Relaxed structures: Pb2SnTiO6

In Pb2SnTiO6, every Ti atom was replaced by Nb, Ru or Hf. Each began in the structure of Pb2SnTiO6, and the atoms and the lattice relaxed within its symmetry.

Pb2SnTiO6 (P4/mmm), unstable to distortion according to a learned potential, relaxed in LDA (GPAW):
{"group": "P4/mmm", "cell": {"a": 3.965, "c": 7.887}, "sites": [["O", "2e", 0, 0.5, 0.5], ["O", "2f", 0, 0.5, 0], ["O", "2h", 0.5, 0.5, 0.2415], ["Pb", "2g", 0, 0, 0.2406], ["Sn", "1d", 0.5, 0.5, 0.5], ["Ti", "1c", 0.5, 0.5, 0]]}

Pb2SnNbO6 (P4/mmm), unstable to distortion according to a learned potential, relaxed in LDA (GPAW):
{"group": "P4/mmm", "cell": {"a": 4.025, "c": 8.029}, "sites": [["Nb", "1c", 0.5, 0.5, 0], ["O", "2e", 0, 0.5, 0.5], ["O", "2f", 0, 0.5, 0], ["O", "2h", 0.5, 0.5, 0.2437], ["Pb", "2g", 0, 0, 0.2534], ["Sn", "1d", 0.5, 0.5, 0.5]]}

Pb2SnRuO6 (P4/mmm), unstable to distortion according to a learned potential, relaxed in LDA (GPAW):
{"group": "P4/mmm", "cell": {"a": 3.91, "c": 8.068}, "sites": [["O", "2e", 0, 0.5, 0.5], ["O", "2f", 0, 0.5, 0], ["O", "2h", 0.5, 0.5, 0.2453], ["Pb", "2g", 0, 0, 0.244], ["Ru", "1c", 0.5, 0.5, 0], ["Sn", "1d", 0.5, 0.5, 0.5]]}

Pb2SnHfO6 (P4/mmm), unstable to distortion according to a learned potential, relaxed in LDA (GPAW):
{"group": "P4/mmm", "cell": {"a": 4.067, "c": 8.055}, "sites": [["Hf", "1c", 0.5, 0.5, 0], ["O", "2e", 0, 0.5, 0.5], ["O", "2f", 0, 0.5, 0], ["O", "2h", 0.5, 0.5, 0.2528], ["Pb", "2g", 0, 0, 0.2532], ["Sn", "1d", 0.5, 0.5, 0.5]]}

Pb2SnHfO6 (P4/mmm), held on the lattice of Pb2SnTiO6, relaxed in LDA (GPAW):
{"group": "P4/mmm", "cell": {"a": 3.965, "c": 7.887}, "sites": [["Hf", "1c", 0.5, 0.5, 0], ["O", "2e", 0, 0.5, 0.5], ["O", "2f", 0, 0.5, 0], ["O", "2h", 0.5, 0.5, 0.2529], ["Pb", "2g", 0, 0, 0.2526], ["Sn", "1d", 0.5, 0.5, 0.5]]}
